Relaxed structures: PdAuAgIn

In PdAuAgIn, every In atom was replaced by Cu, Ga or Sn. Each began in the structure of PdAuAgIn, and the atoms and the lattice relaxed within its symmetry.

PdAuAgIn (I-4m2), relaxed in LDA (VASP):
{"group": "I-4m2", "cell": {"a": 4.088, "c": 7.883}, "sites": [["Ag", "2d", 0, 0.5, 0.75], ["Au", "2b", 0, 0, 0.5], ["In", "2c", 0, 0.5, 0.25], ["Pd", "2a", 0, 0, 0]]}

PdAuAgIn (I-4m2), relaxed in optPBE-vdW (VASP):
{"group": "I-4m2", "cell": {"a": 4.274, "c": 7.956}, "sites": [["Ag", "2d", 0, 0.5, 0.75], ["Au", "2b", 0, 0, 0.5], ["In", "2c", 0, 0.5, 0.25], ["Pd", "2a", 0, 0, 0]]}

PdAuAgCu (I-4m2), relaxed in PBEsol (our DFT code):
{"group": "I-4m2", "cell": {"a": 3.964, "c": 7.59}, "sites": [["Ag", "2d", 0, 0.5, 0.75], ["Au", "2b", 0, 0, 0.5], ["Cu", "2c", 0, 0.5, 0.25], ["Pd", "2a", 0, 0, 0]]}

PdAuAgCu (I-4m2), relaxed in optPBE-vdW (VASP):
{"group": "I-4m2", "cell": {"a": 4.059, "c": 7.767}, "sites": [["Ag", "2d", 0, 0.5, 0.75], ["Au", "2b", 0, 0, 0.5], ["Cu", "2c", 0, 0.5, 0.25], ["Pd", "2a", 0, 0, 0]]}

PdAuAgCu (I-4m2), relaxed in HSE06 (our DFT code):
{"group": "I-4m2", "cell": {"a": 4.011, "c": 7.739}, "sites": [["Ag", "2d", 0, 0.5, 0.75], ["Au", "2b", 0, 0, 0.5], ["Cu", "2c", 0, 0.5, 0.25], ["Pd", "2a", 0, 0, 0]]}

PdAuAgGa (I-4m2), unstable to distortion according to a learned potential, relaxed in PBEsol (our DFT code):
{"group": "I-4m2", "cell": {"a": 4.0, "c": 7.816}, "sites": [["Ag", "2d", 0, 0.5, 0.75], ["Au", "2b", 0, 0, 0.5], ["Ga", "2c", 0, 0.5, 0.25], ["Pd", "2a", 0, 0, 0]]}

PdAuAgGa (I-4m2), unstable to distortion according to a learned potential, relaxed in optPBE-vdW (VASP):
{"group": "I-4m2", "cell": {"a": 4.082, "c": 8.056}, "sites": [["Ag", "2d", 0, 0.5, 0.75], ["Au", "2b", 0, 0, 0.5], ["Ga", "2c", 0, 0.5, 0.25], ["Pd", "2a", 0, 0, 0]]}

PdAuAgGa (I-4m2), unstable to distortion according to a learned potential, relaxed in HSE06 (our DFT code):
{"group": "I-4m2", "cell": {"a": 4.119, "c": 7.607}, "sites": [["Ag", "2d", 0, 0.5, 0.75], ["Au", "2b", 0, 0, 0.5], ["Ga", "2c", 0, 0.5, 0.25], ["Pd", "2a", 0, 0, 0]]}

PdAuAgSn (I-4m2), unstable to distortion according to a learned potential, relaxed in PBEsol (our DFT code):
{"group": "I-4m2", "cell": {"a": 4.391, "c": 7.178}, "sites": [["Ag", "2d", 0, 0.5, 0.75], ["Au", "2b", 0, 0, 0.5], ["Pd", "2a", 0, 0, 0], ["Sn", "2c", 0, 0.5, 0.25]]}

PdAuAgSn (I-4m2), unstable to distortion according to a learned potential, relaxed in LDA (VASP):
{"group": "I-4m2", "cell": {"a": 4.343, "c": 7.146}, "sites": [["Ag", "2d", 0, 0.5, 0.75], ["Au", "2b", 0, 0, 0.5], ["Pd", "2a", 0, 0, 0], ["Sn", "2c", 0, 0.5, 0.25]]}

PdAuAgSn (I-4m2), unstable to distortion according to a learned potential, relaxed in optPBE-vdW (VASP):
{"group": "I-4m2", "cell": {"a": 4.543, "c": 7.238}, "sites": [["Ag", "2d", 0, 0.5, 0.75], ["Au", "2b", 0, 0, 0.5], ["Pd", "2a", 0, 0, 0], ["Sn", "2c", 0, 0.5, 0.25]]}

PdAuAgSn (I-4m2), unstable to distortion according to a learned potential, relaxed in HSE06 (our DFT code):
{"group": "I-4m2", "cell": {"a": 4.51, "c": 6.995}, "sites": [["Ag", "2d", 0, 0.5, 0.75], ["Au", "2b", 0, 0, 0.5], ["Pd", "2a", 0, 0, 0], ["Sn", "2c", 0, 0.5, 0.25]]}
